Relaxed structures: HfSn4Se10

In HfSn4Se10, every Sn atom was replaced by Zr or Mo. Each began in the structure of HfSn4Se10, and the atoms and the lattice relaxed within its symmetry.

HfZr4Se10 (P-3m1), relaxed in rVV10:
{"group": "P-3m1", "cell": {"a": 3.817, "c": 30.9}, "sites": [["Hf", "1a", 0, 0, 0], ["Se", "2d", "1/3", "2/3", 0.0511], ["Se", "2d", "1/3", "2/3", 0.2518], ["Se", "2d", "1/3", "2/3", 0.4518], ["Se", "2d", "1/3", "2/3", 0.6517], ["Se", "2d", "1/3", "2/3", 0.8517], ["Zr", "2c", 0, 0, 0.2001], ["Zr", "2c", 0, 0, 0.4]]}

HfMo4Se10 (P-3m1), unstable to distortion according to a learned potential, relaxed in rVV10:
{"group": "P-3m1", "cell": {"a": 3.473, "c": 31.489}, "sites": [["Hf", "1a", 0, 0, 0], ["Mo", "2c", 0, 0, 0.202], ["Mo", "2c", 0, 0, 0.4007], ["Se", "2d", "1/3", "2/3", 0.055], ["Se", "2d", "1/3", "2/3", 0.2546], ["Se", "2d", "1/3", "2/3", 0.4533], ["Se", "2d", "1/3", "2/3", 0.6519], ["Se", "2d", "1/3", "2/3", 0.8505]]}

HfMo4Se10 (P-3m1), held on the lattice of HfSn4Se10, spin-polarized, relaxed in r2SCAN+rVV10 (doubtful: two programs disagree under rVV10):
{"group": "P-3m1", "cell": {"a": 3.811, "c": 31.172}, "sites": [["Hf", "1a", 0, 0, 0], ["Mo", "2c", 0, 0, 0.2199], ["Mo", "2c", 0, 0, 0.4067], ["Se", "2d", "1/3", "2/3", 0.0495], ["Se", "2d", "1/3", "2/3", 0.2657], ["Se", "2d", "1/3", "2/3", 0.4523], ["Se", "2d", "1/3", "2/3", 0.6388], ["Se", "2d", "1/3", "2/3", 0.8254]]}

HfMo4Se10 (P-3m1), held on the lattice of HfSn4Se10, spin-polarized, relaxed in rVV10 (doubtful: two programs disagree under rVV10):
{"group": "P-3m1", "cell": {"a": 3.901, "c": 30.592}, "sites": [["Hf", "1a", 0, 0, 0], ["Mo", "2c", 0, 0, 0.2117], ["Mo", "2c", 0, 0, 0.404], ["Se", "2d", "1/3", "2/3", 0.0508], ["Se", "2d", "1/3", "2/3", 0.2588], ["Se", "2d", "1/3", "2/3", 0.4506], ["Se", "2d", "1/3", "2/3", 0.6426], ["Se", "2d", "1/3", "2/3", 0.8344]]}
